Computed properties of CsTlSe (P4/nmm)

The starting structure is a calculated one, made by putting other elements into a structure from the Materials Project or the Crystallography Open Database and relaxing it with the learned potential PET-OMat.

HSE06: hybrid DFT (VASP), gave the structure
r2SCAN: meta-GGA DFT (VASP), relaxed for itself
SevenNet-0: machine-learned potential, relaxed for itself

Computing times, on virtual CPUs of a shared Intel Xeon server
Method | k-points | One run
HSE06 (VASP) | 3×3×2 | 4.6 min on 2 CPUs
r2SCAN (VASP) | 5×5×3 | 2.4 min on 1 CPU
rMS-RPBEl (VASP) | 5×5×3 | 1.9 min on 1 CPU
SCAN (VASP) | 5×5×3 | 3.1 min on 1 CPU
M08-HX (VASP) | 3×3×2 | 3 min on 4 CPUs
HSE06+BSE (VASP) | 7×7×4 | 43 min on 16 CPUs
SevenNet-0 | n/a | under 1 s on 1 CPU
One run is the wall time to compute the 6-atom cell from scratch, at fixed geometry with those k-points, plus any analysis of its bands, orbitals and charges, which differs between methods. Semilocal runs correct the energies, forces and stresses of HSE06 (VASP) for a coarse k-mesh, and a single run's time leaves them out. The time of a method with +BSE in its name includes its semilocal bands and screening, but not the run whose gap it borrows.

A machine-learned potential finds that this structure, once disturbed, distorts and gains at least 24 meV per atom. Spin-orbit coupling is left out of the properties listed below, though the crystal holds Tl. Optical values are for the mean permittivity over polarisations, from direct transitions, broadened by 0.1 eV or more, and lack excitons, local fields and phonons. They have a k-mesh of their own (10×10×6), which can leave them a few per cent off. For HSE06 they come from its own bands, often on a coarser mesh. The onset of absorption is not the band gap. In tests on known crystals, it was typically 23% too low in PBEsol and 8% too low in r2SCAN, but 9% too high with the hybrid HSE06. In tests on transparent crystals, the index at 589 nm was typically 11% too high in PBEsol and 6% too high in r2SCAN, and 3 or 4% off with the hybrid HSE06. The HSE06 k-mesh is coarse, which can put its gap about 0.05 eV off.

The crystal is tetragonal (P4/nmm). Its primitive cell in POSCAR format:
CsTlSe
1.0
5.2373 0 0
0 5.2373 0
0 0 8.633
Se Cs Tl
2 2 2
Direct
0.5 0 0.7722
0 0.5 0.2278
0.5 0 0.349
0 0.5 0.651
0 0 0
0.5 0.5 0

At 0 K, PBEsol in the program VASP finds a vibration that is very soft or unstable.

Property | HSE06 | r2SCAN | SevenNet-0
Band gap (eV) | 1.60 | 1.35 | n/a
Formation energy (eV/atom) | −0.774 | −0.868 | −0.823
Volume per atom (Å³) | 39.47 | 38.96 | 39.05
Onset of strong absorption (10 per μm), in eV | 3.04 | 2.80 | n/a
Reflectance at 589 nm (%) | 22.0 | 24.1 | n/a
Refractive index at 589 nm | 2.74 | 2.90 | n/a

In HSE06 the gap is direct. M08-HX typically makes a semiconductor's gap 2.1 eV too wide. The hybrid M08-HX in the program VASP disagrees on the band gap, giving 3.49 eV. LDA in the program GPAW disagrees on the volume per atom, giving 34.83 Å³.